Computed properties of Ru4CoNiAl6 (Cmmm)

The starting structure is that of RuAl (Pm-3m), with 1/6 of the Ru replaced by Co and 1/6 of the Ru replaced by Ni in one ordered arrangement.

The geometry is from PBEsol (420 eV cutoff) under symmetry constraints. Single-point runs followed with r2SCAN. Values from the machine-learned potential SevenNet-0 follow a separate relaxation.

Computing times, on virtual CPUs of a shared Intel Xeon (Granite Rapids) server
Method | k-points | One run
PBEsol | 8×8×5 | 59 s on 8 CPUs
r2SCAN | 8×8×5 | 2 min on 4 CPUs
SevenNet-0 | n/a | under 1 s on 1 CPU
One run is the wall time to compute the 12-atom cell from scratch, at fixed geometry with those k-points, plus any analysis of its bands, orbitals and charges, which differs between methods.

The density of states is a broadened average over interpolated bands, and can be 20% or more from the value at the Fermi level itself. The orbitals' densities at the program's own Fermi level add up to more than the PBEsol density of states. Two such values in three are over 10% too low, and some by half. The spins were started parallel, and another order may lie lower.

The crystal is orthorhombic (Cmmm). Its primitive cell in POSCAR format:
Ru4CoNiAl6
1.0
2.0577 -6.1774 0
2.0577 6.1774 0
0 0 5.9867
Al Co Ni Ru
6 1 1 4
Direct
0.1662 0.8338 0.7516
0.1662 0.8338 0.2484
0.8338 0.1662 0.7516
0.8338 0.1662 0.2484
0.5 0.5 0.753
0.5 0.5 0.247
0 0 0
0 0 0.5
0.6626 0.3374 0
0.6622 0.3378 0.5
0.3374 0.6626 0
0.3378 0.6622 0.5

Property | Method and value
Formation energy (eV/atom) | PBEsol gives −0.663, SevenNet-0 gives −0.703
Spin moment per atom (μB) | PBEsol gives 0.04, r2SCAN gives 0.06
Volume per atom (Å³) | PBEsol gives 12.68, SevenNet-0 gives 13.11
Bulk modulus (GPa) | SevenNet-0 gives 169
Density of states within 0.4 eV of E_F (states/eV per atom) | PBEsol gives 0.52, r2SCAN gives 0.42

It has no band gap in PBEsol, and the states at the Fermi level are mainly Ru d and Co d.

At 0 K, SevenNet-0 finds no imaginary vibration at the zone centre.